Relaxed structures: SrUO4

In SrUO4, a fraction x of the Sr atoms was replaced by Ca. Every composition used one cell of 12 atoms with 2 of these sites, and the atoms and the lattice relaxed.

SrUO4 (R-3m), relaxed in PBEsol (VASP):
{"group": "R-3m", "cell": {"a": 3.889, "c": 18.536}, "sites": [["O", "6c", 0, 0, 0.1066], ["O", "6c", 0, 0, 0.3596], ["Sr", "3b", 0, 0, 0.5], ["U", "3a", 0, 0, 0]]}

SrUO4 (started in R-3m), relaxed in rMS-RPBEl (VASP):
{"group": "C2/m", "cell": {"a": 6.826, "b": 3.939, "c": 6.668, "beta": 109.95}, "sites": [["O", "4i", 0.1054, 0, 0.3158], ["O", "4i", 0.1411, 0.5, 0.9235], ["Sr", "2d", 0, 0.5, 0.5], ["U", "2a", 0, 0, 0]]}

SrCaU2O8 (P2/m), relaxed in rMS-RPBEl (VASP):
{"group": "P2/m", "cell": {"a": 6.547, "b": 3.909, "c": 6.781, "beta": 110.28}, "sites": [["Ca", "1e", 0.5, 0.5, 0], ["O", "2m", 0.0825, 0, 0.361], ["O", "2m", 0.323, 0, 0.099], ["O", "2n", 0.0776, 0.5, 0.8595], ["O", "2n", 0.3221, 0.5, 0.6171], ["Sr", "1g", 0.5, 0, 0.5], ["U", "1a", 0, 0, 0], ["U", "1f", 0, 0.5, 0.5]]}

CaUO4 (R-3m), relaxed in r2SCAN (our DFT code):
{"group": "R-3m", "cell": {"a": 3.874, "c": 17.616}, "sites": [["Ca", "3b", 0, 0, 0.5], ["O", "6c", 0, 0, 0.1116], ["O", "6c", 0, 0, 0.363], ["U", "3a", 0, 0, 0]]}

CaUO4 (R-3m), relaxed in PBEsol (VASP):
{"group": "R-3m", "cell": {"a": 3.843, "c": 17.62}, "sites": [["Ca", "3b", 0, 0, 0.5], ["O", "6c", 0, 0, 0.112], ["O", "6c", 0, 0, 0.3627], ["U", "3a", 0, 0, 0]]}
